Relaxed structures: WMo3S6Se2

A uniaxial stress strained WMo3S6Se2 along [11-20]. Positive strain is tensile. Indices refer to the conventional cell of the ordered crystal (P-6m2). The atoms and the rest of the lattice relaxed, so that the only stress is the imposed one.

WMo3S6Se2 (P-6m2), +0.75% uniaxial strain along [11-20], relaxed in PBE+D3(BJ) (GPAW):
{"group": "Amm2", "cell": {"a": 24.44, "b": 3.204, "c": 5.499}, "sites": [["Mo", "2b", 0.5, 0, 0.3335], ["Mo", "4c", 0.2543, 0, 0.6665], ["S", "4c", 0.1907, 0, 0.3326], ["S", "4c", 0.3178, 0, 0.3326], ["S", "4c", 0.4365, 0, 0.6674], ["Se", "4c", 0.0703, 0, 0.6675], ["W", "2a", 0, 0, 0.3334]]}

WMo3S6Se2 (P-6m2), +1.5% uniaxial strain along [11-20], relaxed in PBE+D3(BJ) (GPAW):
{"group": "Amm2", "cell": {"a": 24.416, "b": 3.228, "c": 5.49}, "sites": [["Mo", "2b", 0.5, 0, 0.3338], ["Mo", "4c", 0.2543, 0, 0.6663], ["S", "4c", 0.1908, 0, 0.3318], ["S", "4c", 0.3177, 0, 0.3318], ["S", "4c", 0.4365, 0, 0.6682], ["Se", "4c", 0.0703, 0, 0.6683], ["W", "2a", 0, 0, 0.3336]]}

WMo3S6Se2 (P-6m2), +2.25% uniaxial strain along [11-20], relaxed in PBE+D3(BJ) (GPAW):
{"group": "Amm2", "cell": {"a": 24.39, "b": 3.252, "c": 5.48}, "sites": [["Mo", "2b", 0.5, 0, 0.3348], ["Mo", "4c", 0.2543, 0, 0.6656], ["S", "4c", 0.1908, 0, 0.3305], ["S", "4c", 0.3177, 0, 0.3305], ["S", "4c", 0.4366, 0, 0.6698], ["Se", "4c", 0.0702, 0, 0.6692], ["W", "2a", 0, 0, 0.3338]]}

WMo3S6Se2 (P-6m2), +2.25% uniaxial strain along [11-20], other dimensions held, relaxed in PBE+D3(BJ) (GPAW):
{"group": "Amm2", "cell": {"a": 24.463, "b": 3.252, "c": 5.509}, "sites": [["Mo", "2b", 0.5, 0, 0.3345], ["Mo", "4c", 0.2542, 0, 0.6658], ["S", "4c", 0.1911, 0, 0.3311], ["S", "4c", 0.3173, 0, 0.3311], ["S", "4c", 0.4369, 0, 0.6691], ["Se", "4c", 0.0699, 0, 0.6688], ["W", "2a", 0, 0, 0.3338]]}
